Relaxed structures: TaW2N3

One point defect at a time was put into TaW2N3: N vacancy (site 4 of 6); W vacancy (site 1 of 4); W vacancy (site 3 of 4). The perfect cell has 48 atoms. Its lattice was held, and the atoms relaxed.

TaW2N3 (P3m1), relaxed in r2SCAN:
{"group": "P3m1", "cell": {"a": 2.985, "c": 18.843}, "sites": [["N", "1b", "1/3", "2/3", 0.01], ["N", "1b", "1/3", "2/3", 0.3439], ["N", "1b", "1/3", "2/3", 0.6779], ["N", "1c", "2/3", "1/3", 0.1756], ["N", "1c", "2/3", "1/3", 0.5113], ["N", "1c", "2/3", "1/3", 0.8424], ["Ta", "1b", "1/3", "2/3", 0.4485], ["Ta", "1c", "2/3", "1/3", 0.6158], ["W", "1b", "1/3", "2/3", 0.1145], ["W", "1b", "1/3", "2/3", 0.7814], ["W", "1c", "2/3", "1/3", 0.2809], ["W", "1c", "2/3", "1/3", 0.9477]]}

A neutral N vacancy (site 4 of 6) in TaW2N3 (P3m1), 48-atom cell, relaxed in r2SCAN:
{"group": "P3m1", "cell": {"a": 5.97, "c": 18.843}, "sites": [["N", "1a", 0, 0, 0.1538], ["N", "1a", 0, 0, 0.8245], ["N", "1b", "1/3", "2/3", 0.3254], ["N", "1b", "1/3", "2/3", 0.651], ["N", "1b", "1/3", "2/3", 0.9968], ["N", "3d", 0.0208, 0.5104, 0.1577], ["N", "3d", 0.0251, 0.5125, 0.8259], ["N", "3d", 0.3404, 0.1702, 0.9887], ["N", "3d", 0.3425, 0.1713, 0.6596], ["N", "3d", 0.3735, 0.1867, 0.3201], ["N", "3d", 0.5105, 0.0211, 0.494], ["Ta", "1a", 0, 0, 0.339], ["Ta", "1b", "1/3", "2/3", 0.5447], ["Ta", "3d", 0.3209, 0.1605, 0.5558], ["Ta", "3d", 0.5005, 0.0009, 0.3894], ["W", "1a", 0, 0, 0.0493], ["W", "1a", 0, 0, 0.7198], ["W", "1b", "1/3", "2/3", 0.2235], ["W", "1b", "1/3", "2/3", 0.8924], ["W", "3d", 0.0103, 0.5052, 0.7213], ["W", "3d", 0.3386, 0.1693, 0.8833], ["W", "3d", 0.3393, 0.1696, 0.2141], ["W", "3d", 0.5034, 0.0068, 0.0537]]}

A neutral N vacancy (site 4 of 6) in TaW2N3 (P3m1), 48-atom cell, relaxed in PBEsol:
{"group": "P3m1", "cell": {"a": 5.937, "c": 18.805}, "sites": [["N", "1a", 0, 0, 0.1539], ["N", "1a", 0, 0, 0.8241], ["N", "1b", "1/3", "2/3", 0.3263], ["N", "1b", "1/3", "2/3", 0.6526], ["N", "1b", "1/3", "2/3", 0.9959], ["N", "3d", 0.0226, 0.5113, 0.1578], ["N", "3d", 0.0241, 0.5121, 0.8259], ["N", "3d", 0.341, 0.1705, 0.9891], ["N", "3d", 0.343, 0.1715, 0.6597], ["N", "3d", 0.3756, 0.1878, 0.3196], ["N", "3d", 0.5104, 0.0208, 0.4936], ["Ta", "1a", 0, 0, 0.3392], ["Ta", "1b", "1/3", "2/3", 0.5461], ["Ta", "3d", 0.3219, 0.1609, 0.5555], ["Ta", "3d", 0.5008, 0.0015, 0.3892], ["W", "1a", 0, 0, 0.0491], ["W", "1a", 0, 0, 0.7193], ["W", "1b", "1/3", "2/3", 0.224], ["W", "1b", "1/3", "2/3", 0.8919], ["W", "3d", 0.0085, 0.5042, 0.7213], ["W", "3d", 0.3376, 0.1688, 0.8834], ["W", "3d", 0.3392, 0.1696, 0.2141], ["W", "3d", 0.5021, 0.0043, 0.0537]]}

A neutral W vacancy (site 1 of 4) in TaW2N3 (P3m1), 48-atom cell, relaxed in r2SCAN:
{"group": "P3m1", "cell": {"a": 5.97, "c": 18.843}, "sites": [["N", "1a", 0, 0, 0.0046], ["N", "1a", 0, 0, 0.3237], ["N", "1a", 0, 0, 0.657], ["N", "1c", "2/3", "1/3", 0.1584], ["N", "1c", "2/3", "1/3", 0.4909], ["N", "1c", "2/3", "1/3", 0.8344], ["N", "3d", 0.1598, 0.3195, 0.1545], ["N", "3d", 0.1621, 0.3243, 0.8265], ["N", "3d", 0.1669, 0.3339, 0.4897], ["N", "3d", 0.5011, 0.0021, 0.3207], ["N", "3d", 0.5037, 0.0075, 0.9819], ["N", "3d", 0.5039, 0.0078, 0.6593], ["Ta", "1a", 0, 0, 0.5523], ["Ta", "1c", "2/3", "1/3", 0.3854], ["Ta", "3d", 0.0008, 0.5004, 0.5542], ["Ta", "3d", 0.1678, 0.3355, 0.3846], ["W", "1a", 0, 0, 0.2197], ["W", "1c", "2/3", "1/3", 0.0515], ["W", "1c", "2/3", "1/3", 0.7272], ["W", "3d", 0.0084, 0.5042, 0.2168], ["W", "3d", 0.0292, 0.5146, 0.8779], ["W", "3d", 0.1653, 0.3306, 0.7213], ["W", "3d", 0.1741, 0.3482, 0.0492]]}

A neutral W vacancy (site 1 of 4) in TaW2N3 (P3m1), 48-atom cell, relaxed in PBEsol:
{"group": "P3m1", "cell": {"a": 5.937, "c": 18.805}, "sites": [["N", "1a", 0, 0, 0.0031], ["N", "1a", 0, 0, 0.3234], ["N", "1a", 0, 0, 0.6578], ["N", "1c", "2/3", "1/3", 0.1569], ["N", "1c", "2/3", "1/3", 0.4904], ["N", "1c", "2/3", "1/3", 0.8326], ["N", "3d", 0.1601, 0.3202, 0.1548], ["N", "3d", 0.1624, 0.3248, 0.8264], ["N", "3d", 0.1671, 0.3342, 0.49], ["N", "3d", 0.5003, 0.0006, 0.3206], ["N", "3d", 0.5029, 0.0058, 0.9826], ["N", "3d", 0.5037, 0.0074, 0.6598], ["Ta", "1a", 0, 0, 0.5527], ["Ta", "1c", "2/3", "1/3", 0.3847], ["Ta", "3d", 0.1675, 0.335, 0.3847], ["Ta", "3d", 0.5001, 0.0001, 0.5542], ["W", "1a", 0, 0, 0.2195], ["W", "1c", "2/3", "1/3", 0.0508], ["W", "1c", "2/3", "1/3", 0.7265], ["W", "3d", 0.0052, 0.5026, 0.2165], ["W", "3d", 0.0248, 0.5124, 0.8783], ["W", "3d", 0.1656, 0.3312, 0.7214], ["W", "3d", 0.1733, 0.3466, 0.0494]]}

A neutral W vacancy (site 3 of 4) in TaW2N3 (P3m1), 48-atom cell, relaxed in r2SCAN:
{"group": "P3m1", "cell": {"a": 5.97, "c": 18.843}, "sites": [["N", "1a", 0, 0, 0.3271], ["N", "1a", 0, 0, 0.657], ["N", "1a", 0, 0, 0.9997], ["N", "1c", "2/3", "1/3", 0.1677], ["N", "1c", "2/3", "1/3", 0.4888], ["N", "1c", "2/3", "1/3", 0.8251], ["N", "3d", 0.1578, 0.3155, 0.8278], ["N", "3d", 0.1593, 0.3186, 0.1589], ["N", "3d", 0.1644, 0.3289, 0.4853], ["N", "3d", 0.5, 0.0001, 0.6558], ["N", "3d", 0.5023, 0.0046, 0.3133], ["N", "3d", 0.51, 0.02, 0.9919], ["Ta", "1a", 0, 0, 0.552], ["Ta", "1c", "2/3", "1/3", 0.3838], ["Ta", "3d", 0.0025, 0.5013, 0.5498], ["Ta", "3d", 0.1662, 0.3324, 0.3793], ["W", "1a", 0, 0, 0.8941], ["W", "1c", "2/3", "1/3", 0.0604], ["W", "1c", "2/3", "1/3", 0.7194], ["W", "3d", 0.0312, 0.5156, 0.2112], ["W", "3d", 0.1661, 0.3322, 0.7208], ["W", "3d", 0.1753, 0.3505, 0.0551], ["W", "3d", 0.5009, 0.0018, 0.8862]]}

A neutral W vacancy (site 3 of 4) in TaW2N3 (P3m1), 48-atom cell, relaxed in PBEsol:
{"group": "P3m1", "cell": {"a": 5.937, "c": 18.805}, "sites": [["N", "1a", 0, 0, 0.3265], ["N", "1a", 0, 0, 0.658], ["N", "1a", 0, 0, 0.9977], ["N", "1c", "2/3", "1/3", 0.1661], ["N", "1c", "2/3", "1/3", 0.4892], ["N", "1c", "2/3", "1/3", 0.8252], ["N", "3d", 0.1593, 0.3186, 0.827], ["N", "3d", 0.1602, 0.3204, 0.1593], ["N", "3d", 0.1635, 0.3271, 0.4855], ["N", "3d", 0.5, 0, 0.6562], ["N", "3d", 0.5028, 0.0055, 0.314], ["N", "3d", 0.5091, 0.0182, 0.9922], ["Ta", "1a", 0, 0, 0.5527], ["Ta", "1c", "2/3", "1/3", 0.384], ["Ta", "3d", 0.0033, 0.5017, 0.5498], ["Ta", "3d", 0.1668, 0.3336, 0.3794], ["W", "1a", 0, 0, 0.8924], ["W", "1c", "2/3", "1/3", 0.0596], ["W", "1c", "2/3", "1/3", 0.7194], ["W", "3d", 0.0259, 0.5129, 0.2115], ["W", "3d", 0.1666, 0.3332, 0.7205], ["W", "3d", 0.1727, 0.3454, 0.055], ["W", "3d", 0.5007, 0.0013, 0.8865]]}
